Relaxed structures: BaZnIn

In BaZnIn, a fraction x of the Ba atoms was replaced by Sr. Every composition used one cell of 12 atoms with 4 of these sites, and the atoms and the lattice relaxed.

BaZnIn (C2/m), relaxed in r2SCAN (our DFT code):
{"group": "C2/m", "cell": {"a": 11.623, "b": 5.055, "c": 8.272, "beta": 133.58}, "sites": [["Ba", "4i", 0.2486, 0.5, 0.6918], ["In", "4i", 0.0749, 0.5, 0.9053], ["Zn", "4i", 0.0662, 0, 0.7188]]}

BaZnIn (C2/m), relaxed in BEEF-vdW (VASP):
{"group": "C2/m", "cell": {"a": 11.842, "b": 5.126, "c": 8.443, "beta": 133.01}, "sites": [["Ba", "4i", 0.0462, 0, 0.3027], ["In", "4i", 0.1678, 0.5, 0.1017], ["Zn", "4i", 0.1593, 0.5, 0.717]]}

BaZnIn (C2/m), relaxed in r2SCAN+SOC (our DFT code):
{"group": "C2/m", "cell": {"a": 11.624, "b": 5.049, "c": 8.288, "beta": 133.62}, "sites": [["Ba", "4i", 0.2477, 0.5, 0.692], ["In", "4i", 0.0738, 0.5, 0.9047], ["Zn", "4i", 0.066, 0, 0.7199]]}

BaZnIn (C2/m), relaxed in HSE06 (our DFT code):
{"group": "C2/m", "cell": {"a": 11.693, "b": 5.074, "c": 8.439, "beta": 133.59}, "sites": [["Ba", "4i", 0.0482, 0, 0.3053], ["In", "4i", 0.1658, 0.5, 0.0992], ["Zn", "4i", 0.1613, 0.5, 0.7244]]}

Ba3SrZn4In4 (Pm), relaxed in PBEsol (our DFT code):
{"group": "Pm", "cell": {"a": 8.154, "b": 4.934, "c": 8.164, "beta": 91.78}, "sites": [["Ba", "1a", 0.0585, 0, 0.7498], ["Ba", "1b", 0.44, 0.5, 0.7496], ["Ba", "1b", 0.5599, 0.5, 0.2498], ["In", "1a", 0.3254, 0, 0.4208], ["In", "1a", 0.6733, 0, 0.5716], ["In", "1b", 0.1667, 0.5, 0.0785], ["In", "1b", 0.8292, 0.5, 0.9281], ["Sr", "1a", 0.9492, 0, 0.2524], ["Zn", "1a", 0.3477, 0, 0.0662], ["Zn", "1a", 0.6542, 0, 0.9394], ["Zn", "1b", 0.1457, 0.5, 0.4342], ["Zn", "1b", 0.85, 0.5, 0.5597]]}

BaSrZn2In2 (Cm), relaxed in r2SCAN (our DFT code):
{"group": "Cm", "cell": {"a": 11.53, "b": 4.93, "c": 8.197, "beta": 133.59}, "sites": [["Ba", "2a", 0.0528, 0, 0.3054], ["In", "2a", 0.1678, 0.5, 0.1002], ["In", "2a", 0.3271, 0, 0.8939], ["Sr", "2a", 0.456, 0.5, 0.7016], ["Zn", "2a", 0.1529, 0.5, 0.7115], ["Zn", "2a", 0.3435, 0, 0.2874]]}

BaSrZn2In2 (Cm), relaxed in PBEsol (our DFT code):
{"group": "Cm", "cell": {"a": 11.293, "b": 4.882, "c": 8.053, "beta": 133.39}, "sites": [["Ba", "2a", 0.0563, 0, 0.3078], ["In", "2a", 0.1687, 0.5, 0.0973], ["In", "2a", 0.3262, 0, 0.8974], ["Sr", "2a", 0.4511, 0.5, 0.6979], ["Zn", "2a", 0.1507, 0.5, 0.71], ["Zn", "2a", 0.3471, 0, 0.2896]]}

BaSrZn2In2 (Cm), relaxed in BEEF-vdW (VASP):
{"group": "Cm", "cell": {"a": 11.725, "b": 5.025, "c": 8.251, "beta": 132.76}, "sites": [["Ba", "2a", 0.0488, 0, 0.3025], ["In", "2a", 0.1682, 0.5, 0.1039], ["In", "2a", 0.3273, 0, 0.891], ["Sr", "2a", 0.4586, 0.5, 0.704], ["Zn", "2a", 0.1533, 0.5, 0.7058], ["Zn", "2a", 0.3438, 0, 0.2928]]}

BaSrZn2In2 (Cm), relaxed in r2SCAN+SOC (our DFT code):
{"group": "Cm", "cell": {"a": 11.527, "b": 4.925, "c": 8.19, "beta": 133.54}, "sites": [["Ba", "2a", 0.0525, 0, 0.3053], ["In", "2a", 0.1678, 0.5, 0.1002], ["In", "2a", 0.3272, 0, 0.8936], ["Sr", "2a", 0.456, 0.5, 0.7016], ["Zn", "2a", 0.1532, 0.5, 0.712], ["Zn", "2a", 0.3432, 0, 0.2874]]}

BaSrZn2In2 (Cm), relaxed in HSE06 (our DFT code):
{"group": "Cm", "cell": {"a": 11.574, "b": 4.976, "c": 8.226, "beta": 133.28}, "sites": [["Ba", "2a", 0.0498, 0, 0.3037], ["In", "2a", 0.1664, 0.5, 0.1021], ["In", "2a", 0.329, 0, 0.8924], ["Sr", "2a", 0.4581, 0.5, 0.7031], ["Zn", "2a", 0.1557, 0.5, 0.7133], ["Zn", "2a", 0.341, 0, 0.2854]]}

BaSr3Zn4In4 (Pm), relaxed in PBEsol (our DFT code):
{"group": "Pm", "cell": {"a": 7.937, "b": 4.814, "c": 8.25, "beta": 91.88}, "sites": [["Ba", "1b", 0.2478, 0.5, 0.5556], ["In", "1a", 0.4359, 0, 0.3256], ["In", "1a", 0.5732, 0, 0.6734], ["In", "1b", 0.0642, 0.5, 0.1673], ["In", "1b", 0.9263, 0.5, 0.8284], ["Sr", "1a", 0.2535, 0, 0.9535], ["Sr", "1a", 0.7471, 0, 0.0502], ["Sr", "1b", 0.7535, 0.5, 0.4482], ["Zn", "1a", 0.0519, 0, 0.3418], ["Zn", "1a", 0.942, 0, 0.6524], ["Zn", "1b", 0.4477, 0.5, 0.1514], ["Zn", "1b", 0.5569, 0.5, 0.8522]]}

SrZnIn (C2/m), relaxed in r2SCAN (our DFT code):
{"group": "C2/m", "cell": {"a": 11.403, "b": 4.799, "c": 7.923, "beta": 132.72}, "sites": [["In", "4i", 0.1722, 0.5, 0.1081], ["Sr", "4i", 0.0469, 0, 0.3004], ["Zn", "4i", 0.1548, 0.5, 0.7065]]}

SrZnIn (C2/m), relaxed in BEEF-vdW (VASP):
{"group": "C2/m", "cell": {"a": 11.595, "b": 4.898, "c": 8.006, "beta": 132.12}, "sites": [["In", "4i", 0.1723, 0.5, 0.1105], ["Sr", "4i", 0.0448, 0, 0.2986], ["Zn", "4i", 0.1538, 0.5, 0.6994]]}

SrZnIn (C2/m), relaxed in r2SCAN+SOC (our DFT code):
{"group": "C2/m", "cell": {"a": 11.394, "b": 4.8, "c": 7.919, "beta": 132.72}, "sites": [["In", "4i", 0.172, 0.5, 0.1087], ["Sr", "4i", 0.0464, 0, 0.2999], ["Zn", "4i", 0.1547, 0.5, 0.7061]]}

SrZnIn (C2/m), relaxed in HSE06 (our DFT code):
{"group": "C2/m", "cell": {"a": 11.47, "b": 4.851, "c": 7.958, "beta": 132.54}, "sites": [["In", "4i", 0.1707, 0.5, 0.1099], ["Sr", "4i", 0.0446, 0, 0.2985], ["Zn", "4i", 0.1572, 0.5, 0.7082]]}
